Relaxed structures: C

Hydrostatic pressure was applied to C. The atoms and the lattice relaxed at each pressure.

C (Fd-3m), at 2 GPa, relaxed in PBEsol (ABINIT):
{"group": "Fd-3m", "origin": 2, "cell": {"a": 3.553}, "sites": [["C", "8b", 0.125, 0.125, 0.625]]}
